KCr3F10 (Fdd2)

The starting structure is that of NaTi3F10 (Fdd2), with Ti replaced by Cr, and Na replaced by K.

Method
VASP relaxed the atoms and the lattice in PBE+U, with PBE PAW potentials (F, K_sv, Cr_pv), a 520 eV cutoff, Gaussian smearing of 0.05 eV, U = 3.7 eV on Cr d and 4×4×4 k-points along the computed cell's own vectors. r2SCAN was run once at that geometry, with no U, from the same starting spins. Its potential for Cr has the 3p shell in the core. The spins are collinear and spin–orbit coupling is left out, so no moment has an orbital part. An atom's moment is the part within a sphere round it, so the atoms' moments needn't add up to the cell's. In a test, such moments on V to Ni lay typically 0.2 to 0.4 μB from measured ordered moments. In a test, a search of spin orders like the one below ended with antiparallel spins for three in four known antiferromagnets, and with parallel ones for seven in eight ferromagnets.

Computing times, on virtual CPUs of a shared server
Method | k-points | Work | Runs | Total CPU time
PBE+U (VASP) | 4×4×4 | 1 cell of 28 atoms, relaxed | 6 | 10 h
r2SCAN (VASP) | 4×4×4 | 1 cell of 28 atoms, fixed geometry | 1 | 4.5 h
A total includes any relaxation, mostly from another method's geometry, and further runs for band edges, spin states, other properties or references, whose cells and meshes can differ.

The PBE+U formation energy is against the pure elements, each relaxed by the same method but with no U on Cr. It includes the fitted corrections of Wang et al. (2021) that the Materials Project uses: −0.462 eV for each F and −1.999 eV for each Cr. In a test on known compounds, such values lay typically 0.05 eV per atom from measured enthalpies, and over 0.18 in one case of ten. It doesn't show whether the crystal is stable against other compounds.

Results
Property | Method and value
Net spin moment of the 28-atom cell | PBE+U gives 6.00 μB, r2SCAN gives 6.01 μB
Formation energy | PBE+U gives −3.047 eV/atom
Volume | PBE+U gives 14.60 Å³ per atom

In PBE+U the state given has antiparallel spins that don't cancel, and a gap at the computed k-points. Its spins started with sizes of 4 μB on Cr. The crystal was first relaxed from a start with parallel spins, and two other patterns of signs were then tried at that geometry. The lower lay 12 meV per atom of Cr below the first state, so it was relaxed in its turn and is the one given. The first had parallel spins, with a net moment of 18.00 μB for this cell. An order that wasn't tried may lie lower. The relaxation kept the symmetry of the atoms and their starting spins. Any distortions of under 0.02 Å were then averaged out.

Structure
The crystal is orthorhombic, Fdd2 (No. 43), with a = 13.149 Å, b = 16.403 Å, c = 7.583 Å. These and the sites are of the conventional cell, and the computed one has 28 atoms.

Element | Site | Position | Spin moment in PBE+U (μB) | Spin moment in r2SCAN (μB)
F | 16b | 0.2463, 0.1039, 0.2251 | 0.01 | 0.03
F | 16b | 0.0415, 0.2420, 0.2417 | 0.00 | 0.01
F | 16b | 0.1461, 0.2437, 0.5621 | 0.00 | 0.00
F | 16b | 0.0008, 0.3802, 0.0003 | 0.00 | 0.00
F | 16b | 0.1042, 0.0064, 0.6806 | 0.00 | 0.00
K | 8a | 0, 0, 0.9991 | 0.00 | 0.00
Cr | 8a | 0, 0, 0.4973 | −2.89 | −2.84
Cr | 16b | 0.0004, 0.2427, 0.4926 | 2.90 | 2.85